Relaxed structures: Pd20Te7

In Pd20Te7, one Pd atom in 20 (site 3 of 4) was replaced by Mn, Ag or Cd. All runs used one cell of 27 atoms, in which the atoms and the lattice relaxed.

Pd20Te7 (R-3), relaxed in HSE03:
{"group": "R-3", "cell": {"a": 11.905, "c": 11.21}, "sites": [["Pd", "6c", 0, 0, 0.3794], ["Pd", "18f", 0.0067, 0.7739, 0.4523], ["Pd", "18f", 0.0345, 0.8613, 0.1838], ["Pd", "18f", 0.0523, 0.7926, 0.9353], ["Te", "3a", 0, 0, 0], ["Te", "18f", 0.0371, 0.8052, 0.6843]]}

Mn substituting for Pd (site 3 of 4) in Pd20Te7 (R-3), 1 in 20, spin-polarized, relaxed in r2SCAN (doubtful: the result may have an error that comes from the set-up or the analysis):
27
Lattice="5.9226 3.4677 3.7144 -5.9607 3.4809 3.7624 -0.0072 -6.9932 3.7795" pbc="T T T"
Pd -1.764 -0.333 2.049
Pd 0.675 1.799 2.04
Pd 1.216 -1.487 2.137
Te 2.551 0.396 3.492
Te -1.514 1.999 3.546
Te -0.988 -2.389 3.592
Te -5.903 3.445 3.749
Pd -1.821 -4.834 4.393
Pd 0.038 -0.011 4.414
Pd -3.203 3.855 4.435
Pd 5.013 0.668 4.535
Pd 1.376 2.431 5.021
Pd 1.391 -2.447 5.053
Pd -2.736 0.037 5.181
Mn 4.372 -1.839 5.356
Pd -1.325 -2.453 6.206
Pd 2.586 0.019 6.156
Pd -1.343 2.375 6.179
Pd -5.211 -0.851 6.678
Pd 1.89 4.768 6.709
Pd 3.222 -3.927 6.778
Pd -0.161 0.032 7.167
Te 1.018 2.402 7.637
Te 1.509 -2.053 7.688
Te -2.67 -0.586 7.735
Pd 1.87 0.303 9.146
Pd -0.678 -1.898 9.262

Mn substituting for Pd (site 3 of 4) in Pd20Te7 (R-3), 1 in 20, spin-polarized, relaxed in PBEsol (doubtful: the result may have an error that comes from the set-up or the analysis):
27
Lattice="5.8508 3.4252 3.6639 -5.9024 3.4469 3.7256 -0.0065 -6.9125 3.7321" pbc="T T T"
Pd 0.668 1.832 2.023
Pd 1.269 -1.529 2.129
Pd -1.799 -0.317 2.057
Te 2.521 0.407 3.431
Te -0.981 -2.356 3.544
Te -1.511 1.993 3.506
Pd -1.794 -4.779 4.334
Pd 0.052 -0.005 4.318
Pd -3.204 3.836 4.368
Pd 4.958 0.699 4.457
Pd 1.405 -2.382 4.993
Pd 1.282 2.434 4.965
Pd -2.674 -0.059 5.08
Mn 4.322 -1.823 5.276
Pd -0.712 4.988 5.388
Pd -1.268 -2.441 6.147
Pd 2.567 0.064 6.07
Pd -1.413 2.301 6.136
Pd -5.145 -0.857 6.627
Pd 3.184 -3.889 6.719
Pd 1.81 4.732 6.674
Pd -0.138 0.014 7.057
Te -0.013 6.833 7.371
Te 1.484 -2.025 7.612
Te 0.974 2.365 7.562
Te -2.636 -0.534 7.653
Pd 1.895 0.311 9.015

Mn substituting for Pd (site 3 of 4) in Pd20Te7 (R-3), 1 in 20, spin-polarized, relaxed in r2SCAN+rVV10 (doubtful: the result may have an error that comes from the set-up or the analysis):
27
Lattice="5.8903 3.4513 3.6916 -5.9283 3.4635 3.7404 -0.008 -6.9596 3.7572" pbc="T T T"
Pd -1.775 -0.332 2.045
Pd 0.678 1.81 2.025
Pd 1.229 -1.501 2.13
Te 2.538 0.394 3.47
Te -1.502 1.993 3.524
Te -0.991 -2.374 3.572
Te -5.875 3.426 3.723
Pd -1.813 -4.81 4.375
Pd 0.043 -0.013 4.383
Pd -3.19 3.837 4.407
Pd 4.989 0.68 4.5
Pd 1.405 -2.416 5.016
Pd 1.333 2.431 4.979
Pd -2.708 0.002 5.132
Mn 4.34 -1.822 5.322
Pd -0.678 5.043 5.438
Pd 2.57 0.048 6.127
Pd -1.287 -2.448 6.181
Pd -1.364 2.34 6.156
Pd -5.186 -0.851 6.642
Pd 3.208 -3.913 6.741
Pd 1.868 4.751 6.676
Pd -0.155 0.027 7.129
Te 1.5 -2.043 7.642
Te 1.009 2.388 7.591
Te -2.656 -0.579 7.688
Pd 1.882 0.311 9.09

Mn substituting for Pd (site 3 of 4) in Pd20Te7 (R-3), 1 in 20, spin-polarized, relaxed in HSE03 (doubtful: the result may have an error that comes from the set-up or the analysis):
27
Lattice="5.9249 3.4654 3.715 -5.9329 3.4604 3.7321 -0.008 -6.9747 3.7687" pbc="T T T"
Pd 0.674 1.782 2.044
Pd 1.215 -1.47 2.135
Pd -1.772 -0.357 2.06
Te 2.542 0.413 3.502
Te -1.515 1.967 3.54
Te -0.953 -2.393 3.587
Te -5.875 3.413 3.731
Pd -1.809 -4.822 4.396
Pd 0.044 -0.022 4.402
Pd -3.177 3.836 4.413
Pd 5.015 0.686 4.514
Pd 1.468 -2.409 5.029
Pd 1.3 2.461 4.966
Pd -2.725 -0.034 5.128
Mn 4.364 -1.82 5.356
Pd -1.243 -2.487 6.199
Pd 2.609 0.103 6.167
Pd -1.386 2.336 6.169
Pd -5.165 -0.845 6.644
Pd 1.908 4.754 6.679
Pd 3.229 -3.928 6.758
Pd -0.14 0.034 7.153
Te 1.02 2.405 7.582
Te 1.555 -2.02 7.652
Te -2.634 -0.631 7.673
Pd 1.884 0.321 9.122
Pd -0.642 -1.91 9.206

Mn substituting for Pd (site 3 of 4) in Pd20Te7 (R-3), 1 in 20, spin-polarized, relaxed in HSE06 (doubtful: the result may have an error that comes from the set-up or the analysis):
27
Lattice="5.9228 3.4589 3.7125 -5.9294 3.4571 3.7242 -0.0044 -6.9639 3.7625" pbc="T T T"
Pd 0.668 1.769 2.043
Pd 1.212 -1.46 2.126
Pd -1.77 -0.362 2.054
Te 2.544 0.412 3.501
Te -1.518 1.964 3.537
Te -0.948 -2.393 3.583
Te -5.872 3.408 3.728
Pd -1.807 -4.814 4.394
Pd 0.044 -0.022 4.389
Pd -3.169 3.838 4.409
Pd 5.015 0.677 4.515
Pd 1.467 -2.406 5.02
Pd 1.299 2.456 4.957
Pd -2.724 -0.031 5.116
Mn 4.37 -1.823 5.355
Pd -1.239 -2.48 6.191
Pd 2.613 0.101 6.161
Pd -1.383 2.335 6.161
Pd -5.157 -0.838 6.633
Pd 3.224 -3.926 6.743
Pd 1.915 4.745 6.662
Pd -0.133 0.035 7.14
Te 1.561 -2.014 7.639
Te 1.02 2.404 7.568
Te -2.628 -0.626 7.656
Pd 1.884 0.325 9.113
Pd -0.63 -1.896 9.195

Ag substituting for Pd (site 3 of 4) in Pd20Te7 (R-3), 1 in 20, relaxed in r2SCAN (doubtful: the result may have an error that comes from the set-up or the analysis):
27
Lattice="5.9248 3.4903 3.7012 -5.9657 3.4736 3.7808 -0.0342 -7.0005 3.7745" pbc="T T T"
Pd 0.682 1.787 2.039
Pd 1.234 -1.477 2.137
Pd -1.809 -0.336 2.078
Te 2.553 0.403 3.518
Te -1.527 1.999 3.544
Te -0.985 -2.407 3.577
Te -5.912 3.411 3.804
Pd 0.033 -0.015 4.38
Pd -3.204 3.865 4.449
Pd -1.853 -4.82 4.459
Pd 5.042 0.777 4.455
Pd 1.331 2.474 5.004
Pd 1.355 -2.464 5.068
Pd -2.732 0.023 5.183
Ag 4.369 -1.829 5.333
Pd -1.374 -2.473 6.186
Pd 2.536 0.13 6.202
Pd -1.352 2.391 6.164
Pd -5.165 -0.832 6.704
Pd 1.866 4.778 6.742
Pd 3.194 -3.992 6.779
Pd -0.189 -0.002 7.107
Te 1 2.394 7.63
Te 1.515 -2.036 7.672
Te -2.685 -0.602 7.739
Pd -0.687 -1.913 9.217
Pd 1.788 0.292 9.165

Ag substituting for Pd (site 3 of 4) in Pd20Te7 (R-3), 1 in 20, relaxed in PBEsol (doubtful: the result may have an error that comes from the set-up or the analysis):
27
Lattice="5.86 3.4578 3.6563 -5.8996 3.4385 3.7361 -0.0358 -6.9341 3.7309" pbc="T T T"
Pd 0.69 1.829 2.024
Pd 1.27 -1.518 2.131
Pd -1.846 -0.337 2.08
Te -0.978 -2.378 3.534
Te 2.526 0.412 3.459
Te -1.513 1.981 3.497
Te -5.859 3.385 3.762
Pd 0.045 -0.011 4.299
Pd -1.82 -4.78 4.396
Pd 4.988 0.793 4.394
Pd -3.192 3.824 4.382
Pd 1.244 2.478 4.931
Pd 1.379 -2.4 4.998
Pd -2.678 -0.058 5.095
Ag 4.322 -1.798 5.259
Pd -0.677 4.987 5.355
Pd -1.304 -2.473 6.134
Pd 2.513 0.173 6.118
Pd -1.399 2.327 6.11
Pd -5.107 -0.854 6.648
Pd 3.17 -3.936 6.722
Pd 1.809 4.743 6.689
Pd -0.178 -0.009 7.02
Te 0.985 2.362 7.544
Te 1.493 -2.009 7.592
Te -2.651 -0.589 7.66
Pd 1.822 0.296 9.04

Ag substituting for Pd (site 3 of 4) in Pd20Te7 (R-3), 1 in 20, relaxed in r2SCAN+rVV10 (doubtful: the result may have an error that comes from the set-up or the analysis):
27
Lattice="5.8924 3.4727 3.6806 -5.9325 3.4576 3.7573 -0.0324 -6.9667 3.7525" pbc="T T T"
Pd 0.684 1.8 2.026
Pd 1.247 -1.492 2.13
Pd -1.821 -0.338 2.072
Te 2.542 0.401 3.495
Te -1.516 1.993 3.523
Te -0.982 -2.393 3.557
Te -5.884 3.4 3.778
Pd 0.037 -0.016 4.347
Pd -1.84 -4.799 4.434
Pd 5.018 0.779 4.431
Pd -3.191 3.847 4.423
Pd 1.368 -2.432 5.029
Pd 1.289 2.471 4.962
Pd -2.706 -0.007 5.137
Ag 4.341 -1.815 5.302
Pd -1.369 2.36 6.141
Pd -1.337 -2.466 6.162
Pd 2.525 0.153 6.168
Pd 3.182 -3.971 6.744
Pd -5.14 -0.838 6.67
Pd 1.847 4.759 6.706
Pd -0.181 -0.002 7.07
Te 1.506 -2.026 7.627
Te 0.995 2.38 7.584
Te -2.669 -0.594 7.693
Pd 1.804 0.297 9.11
Pd -0.692 -1.925 9.156

Ag substituting for Pd (site 3 of 4) in Pd20Te7 (R-3), 1 in 20, relaxed in HSE06 (doubtful: the result may have an error that comes from the set-up or the analysis):
27
Lattice="5.9254 3.4653 3.7034 -5.9406 3.4429 3.7472 -0.0263 -6.9475 3.7616" pbc="T T T"
Pd 0.658 1.76 2.042
Pd 1.228 -1.449 2.118
Pd -1.806 -0.361 2.075
Te 2.549 0.409 3.524
Te -1.546 1.97 3.537
Te -0.948 -2.401 3.578
Te -5.887 3.376 3.786
Pd 0.038 -0.011 4.345
Pd -3.177 3.868 4.433
Pd -1.853 -4.788 4.461
Pd 5.03 0.756 4.456
Pd 1.412 -2.413 5.047
Pd 1.287 2.477 4.973
Pd -2.721 -0.056 5.113
Ag 4.412 -1.849 5.354
Pd -1.387 2.348 6.139
Pd -1.297 -2.482 6.181
Pd 2.593 0.177 6.192
Pd 3.181 -3.987 6.748
Pd -5.112 -0.814 6.676
Pd 1.884 4.743 6.708
Pd -0.14 -0.002 7.066
Te 1.555 -2.005 7.639
Te 0.988 2.387 7.585
Te -2.636 -0.593 7.669
Pd 1.803 0.311 9.137
Pd -0.646 -1.882 9.175

Cd substituting for Pd (site 3 of 4) in Pd20Te7 (R-3), 1 in 20, relaxed in r2SCAN (doubtful: the result may have an error that comes from the set-up or the analysis):
27
Lattice="5.9098 3.5217 3.6686 -5.9623 3.5092 3.7611 -0.0345 -7.1025 3.781" pbc="T T T"
Pd 0.695 1.815 1.957
Pd -1.777 -0.338 2.058
Pd 1.251 -1.516 2.175
Te 2.548 0.459 3.467
Te -1.484 1.976 3.525
Te -0.991 -2.413 3.595
Te -5.875 3.389 3.787
Pd -1.871 -4.86 4.447
Pd 0.054 -0.032 4.408
Pd -3.185 3.799 4.43
Pd 5.042 0.756 4.457
Pd 1.311 2.503 4.91
Pd 1.375 -2.511 5.026
Pd -2.718 0.039 5.186
Cd 4.274 -1.804 5.295
Pd -0.688 5.11 5.435
Pd -1.335 -2.555 6.211
Pd 2.467 0.127 6.18
Pd -1.323 2.394 6.168
Pd -5.225 -0.841 6.618
Pd 1.877 4.797 6.662
Pd 3.214 -3.965 6.753
Pd -0.268 -0.011 7.161
Te 1.467 -2.065 7.647
Te 1.054 2.395 7.55
Te -2.75 -0.754 7.706
Pd 1.767 0.279 9.144

Cd substituting for Pd (site 3 of 4) in Pd20Te7 (R-3), 1 in 20, relaxed in PBEsol (doubtful: the result may have an error that comes from the set-up or the analysis):
27
Lattice="5.8411 3.4877 3.6273 -5.8932 3.4717 3.7227 -0.0374 -7.0334 3.7433" pbc="T T T"
Pd -1.808 -0.34 2.068
Pd 1.306 -1.56 2.171
Te 2.529 0.47 3.412
Te -1.463 1.962 3.485
Te -0.988 -2.385 3.554
Te -5.823 3.37 3.753
Pd 0.08 -0.033 4.325
Pd -1.842 -4.824 4.401
Pd 5 0.775 4.401
Pd -3.173 3.757 4.366
Pd 1.215 2.517 4.848
Pd 1.384 -2.46 4.973
Pd -2.65 -0.047 5.102
Cd 4.217 -1.778 5.233
Pd -0.707 5.019 5.357
Pd 0.667 -5.183 5.689
Pd 2.442 0.184 6.106
Pd -1.373 2.339 6.12
Pd -1.288 -2.549 6.154
Pd -5.168 -0.861 6.571
Pd 1.82 4.762 6.628
Pd 3.176 -3.931 6.713
Pd -0.26 -0.022 7.068
Te 1.042 2.359 7.472
Te 1.443 -2.033 7.575
Te -2.722 -0.747 7.638
Pd 1.782 0.278 9.032

Cd substituting for Pd (site 3 of 4) in Pd20Te7 (R-3), 1 in 20, relaxed in r2SCAN+rVV10 (doubtful: the result may have an error that comes from the set-up or the analysis):
27
Lattice="5.8755 3.5017 3.6525 -5.9258 3.4902 3.7407 -0.0325 -7.0635 3.7629" pbc="T T T"
Pd 0.7 1.827 1.95
Pd -1.787 -0.341 2.056
Pd 1.269 -1.531 2.171
Te 2.537 0.456 3.448
Te -1.471 1.97 3.507
Te -0.99 -2.398 3.577
Te -5.846 3.384 3.765
Pd -1.855 -4.84 4.425
Pd 0.063 -0.035 4.381
Pd 5.019 0.759 4.435
Pd -3.172 3.779 4.403
Pd 1.265 2.5 4.879
Pd 1.387 -2.481 4.997
Pd -2.689 0.007 5.144
Cd 4.246 -1.793 5.269
Pd -0.692 5.065 5.401
Pd -1.347 2.365 6.148
Pd -1.302 -2.545 6.186
Pd 2.461 0.152 6.151
Pd -5.198 -0.85 6.594
Pd 1.857 4.778 6.637
Pd 3.196 -3.953 6.729
Pd -0.256 -0.01 7.126
Te 1.048 2.381 7.513
Te 1.46 -2.053 7.611
Te -2.731 -0.745 7.668
Pd 1.784 0.285 9.095

Cd substituting for Pd (site 3 of 4) in Pd20Te7 (R-3), 1 in 20, relaxed in HSE06 (doubtful: the result may have an error that comes from the set-up or the analysis):
27
Lattice="5.9209 3.4949 3.6887 -5.9365 3.4728 3.7315 -0.0245 -7.0303 3.7681" pbc="T T T"
Pd 0.672 1.768 1.994
Pd 1.233 -1.476 2.15
Pd -1.777 -0.365 2.063
Te 2.548 0.455 3.484
Te -1.509 1.949 3.528
Te -0.949 -2.401 3.599
Te -5.853 3.356 3.768
Pd -1.856 -4.824 4.447
Pd 0.063 -0.023 4.388
Pd -3.163 3.811 4.417
Pd 5.037 0.738 4.464
Pd 1.264 2.506 4.896
Pd 1.43 -2.462 5.022
Pd -2.711 -0.029 5.119
Cd 4.327 -1.809 5.336
Pd -1.25 -2.542 6.211
Pd 2.543 0.176 6.178
Pd -1.361 2.355 6.152
Pd -5.163 -0.828 6.61
Pd 1.905 4.767 6.644
Pd 3.211 -3.964 6.738
Pd -0.198 0.004 7.137
Te 1.045 2.398 7.521
Te 1.528 -2.018 7.627
Te -2.684 -0.721 7.644
Pd 1.811 0.313 9.131
Pd -0.664 -1.949 9.179
